Relaxed structures: BaC2N2S2

In BaC2N2S2, a fraction x of the Ba atoms was replaced by Sr. Every composition used one cell of 14 atoms with 2 of these sites, and the atoms and the lattice relaxed.

BaC2N2S2 (C2/c), relaxed in PBEsol (VASP):
{"group": "C2/c", "cell": {"a": 10.408, "b": 6.713, "c": 8.41, "beta": 90.06}, "sites": [["Ba", "4e", 0, 0.1005, 0.25], ["C", "8f", 0.1232, 0.3619, 0.606], ["N", "8f", 0.0637, 0.2238, 0.5566], ["S", "8f", 0.2052, 0.4518, 0.1752]]}
